Relaxed structures: FeIr5

Films of FeIr5 with (010) faces were cut to different thicknesses. Each has the bulk's composition, and bare surfaces. Indices refer to the conventional cell of the ordered crystal (Cm). On the hexagonal axes of the simpler crystal in which Fe and Ir aren't told apart, (010) is of the type {11-20}. The in-plane lattice was held at the bulk's, and all atoms relaxed.

FeIr5 (Cm), spin-polarized, relaxed in PBEsol:
{"group": "Cm", "cell": {"a": 9.824, "b": 2.705, "c": 6.371, "beta": 104.55}, "sites": [["Fe", "2a", 0.4998, 0.5, 0.0004], ["Ir", "2a", 0.0552, 0, 0.6166], ["Ir", "2a", 0.1646, 0.5, 0.3313], ["Ir", "2a", 0.22, 0.5, 0.9491], ["Ir", "2a", 0.3351, 0, 0.677], ["Ir", "2a", 0.3895, 0, 0.2757]]}

The (010) surface of FeIr5 (Cm), 4.1 Å film, spin-polarized, relaxed in r2SCAN:
18
Lattice="6.4471 0.0078 0 -2.4859 9.5591 0 0 0 15.7052" pbc="T T F"
Ir 4.168 0.963 6.607
Ir 1.767 1.654 6.578
Ir 1.328 4.162 6.617
Ir -1.69 7.357 6.591
Ir 2.39 8.151 6.625
Fe -1.155 4.855 6.657
Fe 0.101 0.125 7.853
Ir -0.468 2.58 7.853
Ir 3.58 3.292 7.853
Ir 3.062 5.729 7.853
Ir 0.569 6.456 7.853
Ir -0.029 8.906 7.853
Fe -1.155 4.855 9.048
Ir 4.168 0.963 9.099
Ir 1.767 1.654 9.127
Ir 1.328 4.162 9.088
Ir -1.69 7.357 9.114
Ir 2.39 8.151 9.08

The (010) surface of FeIr5 (Cm), 4.1 Å film, spin-polarized, relaxed in PBEsol:
18
Lattice="6.3706 -0.0003 0 -2.4683 9.5085 0 0 0 15.7052" pbc="T T F"
Ir 4.157 0.96 6.603
Ir 1.738 1.637 6.594
Ir 1.291 4.146 6.613
Ir -1.672 7.309 6.604
Ir 2.338 8.086 6.617
Fe -1.155 4.839 6.668
Fe 0.084 0.119 7.853
Ir -0.458 2.579 7.853
Ir 3.523 3.268 7.853
Ir 3.021 5.696 7.853
Ir 0.548 6.407 7.853
Ir -0.023 8.868 7.853
Fe -1.155 4.839 9.037
Ir 4.157 0.96 9.102
Ir 1.738 1.637 9.111
Ir 1.291 4.146 9.093
Ir -1.672 7.309 9.101
Ir 2.338 8.086 9.088

The (010) surface of FeIr5 (Cm), 5.4 Å film, spin-polarized, relaxed in r2SCAN:
24
Lattice="6.4471 0.0078 0 -2.4859 9.5591 0 0 0 17.0579" pbc="T T F"
Ir 4.28 0.989 6.611
Ir 1.795 1.67 6.597
Ir 1.342 4.191 6.621
Ir -1.709 7.383 6.621
Ir 2.282 8.079 6.6
Fe -1.169 4.832 6.767
Fe 0.068 0.056 7.66
Ir -0.387 2.571 7.825
Ir 3.549 3.267 7.844
Ir 3.051 5.802 7.85
Ir 0.495 6.43 7.811
Ir 0.025 8.98 7.847
Ir 4.294 1.022 9.208
Ir 1.738 1.65 9.246
Ir 1.268 4.201 9.211
Ir -1.63 7.351 9.232
Ir 2.306 8.046 9.214
Fe -1.175 4.836 9.398
Fe 0.074 0.052 10.291
Ir -0.466 2.604 10.437
Ir 3.037 5.768 10.447
Ir 0.1 8.97 10.437
Ir 3.525 3.299 10.458
Ir 0.552 6.45 10.46

The (010) surface of FeIr5 (Cm), 5.4 Å film, spin-polarized, relaxed in PBEsol:
24
Lattice="6.3706 -0.0003 0 -2.4683 9.5085 0 0 0 17.0579" pbc="T T F"
Ir 4.271 0.985 6.597
Ir 1.736 1.607 6.613
Ir 1.321 4.185 6.61
Ir -1.674 7.365 6.638
Ir 2.263 8.023 6.636
Fe -1.193 4.813 6.77
Fe 0.052 0.067 7.757
Ir -0.387 2.591 7.81
Ir 3.472 3.219 7.82
Ir 0.47 6.374 7.803
Ir 3.033 5.755 7.861
Ir 0.029 8.942 7.851
Ir 4.267 1 9.197
Ir 1.263 4.188 9.207
Ir -1.621 7.346 9.248
Ir 2.238 7.973 9.237
Ir 1.704 1.62 9.255
Fe -1.183 4.821 9.301
Fe 0.041 0.059 10.288
Ir -0.439 2.611 10.419
Ir 3.497 3.269 10.422
Ir 0.501 6.362 10.444
Ir 0.087 8.939 10.448
Ir 3.037 5.739 10.461

The (010) surface of FeIr5 (Cm), 6.8 Å film, spin-polarized, relaxed in r2SCAN:
30
Lattice="6.4471 0.0078 0 -2.4859 9.5591 0 0 0 18.4105" pbc="T T F"
Ir 4.296 0.995 6.618
Ir 1.77 1.629 6.608
Ir 1.334 4.192 6.634
Ir -1.668 7.402 6.632
Ir 2.314 8.088 6.611
Fe -1.19 4.833 6.686
Fe 0.042 0.054 7.753
Ir -0.419 2.625 7.766
Ir 3.507 3.245 7.821
Ir 3.089 5.792 7.796
Ir 0.535 6.433 7.799
Ir 0.058 8.979 7.828
Ir 4.33 1.085 9.205
Ir 1.616 1.594 9.205
Ir 1.308 4.275 9.205
Fe -1.245 4.784 9.205
Ir -1.558 7.369 9.205
Ir 2.273 7.985 9.205
Ir -0.419 2.625 10.644
Ir 3.507 3.245 10.589
Ir 3.089 5.792 10.614
Ir 0.535 6.433 10.611
Ir 0.058 8.979 10.583
Fe 0.042 0.054 10.657
Fe -1.19 4.833 11.724
Ir 4.296 0.995 11.793
Ir 1.77 1.629 11.803
Ir 1.334 4.192 11.776
Ir -1.668 7.402 11.778
Ir 2.314 8.088 11.8

The (010) surface of FeIr5 (Cm), 6.8 Å film, spin-polarized, relaxed in PBEsol:
30
Lattice="6.3706 -0.0003 0 -2.4683 9.5085 0 0 0 18.4105" pbc="T T F"
Ir 4.262 0.988 6.626
Ir 1.713 1.593 6.62
Ir 1.323 4.175 6.632
Ir -1.651 7.388 6.639
Ir 2.281 8.035 6.628
Fe -1.194 4.82 6.722
Fe 0.041 0.056 7.846
Ir -0.411 2.624 7.779
Ir 3.462 3.215 7.828
Ir 3.06 5.751 7.829
Ir 0.497 6.376 7.796
Ir 0.048 8.935 7.825
Ir 4.304 1.069 9.205
Ir 1.608 1.565 9.205
Ir 1.305 4.246 9.205
Fe 5.128 4.752 9.205
Ir -1.558 7.342 9.205
Ir 2.202 7.933 9.205
Fe 0.041 0.056 10.564
Ir -0.411 2.624 10.631
Ir 3.462 3.215 10.582
Ir 3.06 5.751 10.582
Ir 0.497 6.376 10.615
Ir 0.048 8.935 10.586
Fe -1.194 4.82 11.688
Ir 4.262 0.988 11.785
Ir 1.713 1.593 11.791
Ir 1.323 4.175 11.779
Ir -1.651 7.388 11.772
Ir 2.281 8.035 11.783

The (010) surface of FeIr5 (Cm), 8.1 Å film, spin-polarized, relaxed in r2SCAN:
36
Lattice="6.4471 0.0078 0 -2.4859 9.5591 0 0 0 19.7631" pbc="T T F"
Ir 4.285 0.989 6.621
Ir 1.802 1.644 6.608
Ir 1.343 4.184 6.639
Ir -1.692 7.42 6.632
Ir 2.309 8.093 6.612
Fe -1.192 4.842 6.73
Fe 0.053 0.07 7.754
Ir -0.405 2.62 7.821
Ir 3.534 3.259 7.84
Ir 0.516 6.425 7.81
Ir 3.077 5.789 7.851
Ir 0.05 8.961 7.858
Ir 4.354 1.073 9.195
Ir 1.679 1.597 9.202
Ir 1.318 4.257 9.192
Fe -1.237 4.775 9.243
Ir -1.602 7.385 9.186
Ir 2.243 7.991 9.205
Fe -2.48 9.554 10.52
Ir -0.359 2.605 10.577
Ir 3.486 3.211 10.558
Ir 3.111 5.852 10.568
Ir 0.436 6.376 10.561
Ir 0.075 9.037 10.571
Ir 4.32 1.009 11.912
Ir 1.292 4.181 11.905
Ir -1.648 7.399 11.942
Ir 2.291 8.039 11.923
Ir 1.759 1.646 11.953
Fe -1.19 4.849 12.009
Fe 0.051 0.062 13.033
Ir -0.449 2.64 13.131
Ir 3.042 5.769 13.143
Ir 0.1 8.963 13.124
Ir 3.552 3.314 13.152
Ir 0.559 6.424 13.156

The (010) surface of FeIr5 (Cm), 8.1 Å film, spin-polarized, relaxed in PBEsol:
36
Lattice="6.3706 -0.0003 0 -2.4683 9.5085 0 0 0 19.7631" pbc="T T F"
Ir 4.25 0.986 6.628
Ir 1.745 1.612 6.617
Ir 1.323 4.168 6.636
Ir -1.663 7.388 6.645
Ir 2.266 8.038 6.633
Fe -1.19 4.817 6.767
Fe 0.056 0.067 7.813
Ir -0.402 2.61 7.818
Ir 3.482 3.233 7.85
Ir 0.49 6.375 7.825
Ir 3.047 5.758 7.856
Ir 0.04 8.922 7.856
Ir 4.32 1.052 9.202
Ir 1.647 1.565 9.206
Ir 1.311 4.228 9.197
Fe 5.133 4.752 9.244
Ir -1.594 7.374 9.203
Ir 2.197 7.944 9.219
Ir 3.431 3.189 10.545
Fe 3.899 9.507 10.519
Ir -0.36 2.62 10.56
Ir 3.086 5.806 10.561
Ir 0.413 6.319 10.557
Ir 0.077 8.982 10.567
Ir 4.281 1.004 11.907
Ir 1.725 1.621 11.938
Ir 1.275 4.168 11.907
Ir -1.636 7.364 11.945
Ir 2.248 7.987 11.913
Fe -1.178 4.821 11.95
Fe 0.044 0.063 12.996
Ir -0.429 2.634 13.118
Ir 3.501 3.284 13.13
Ir 3.016 5.74 13.136
Ir 0.511 6.366 13.146
Ir 0.089 8.922 13.127
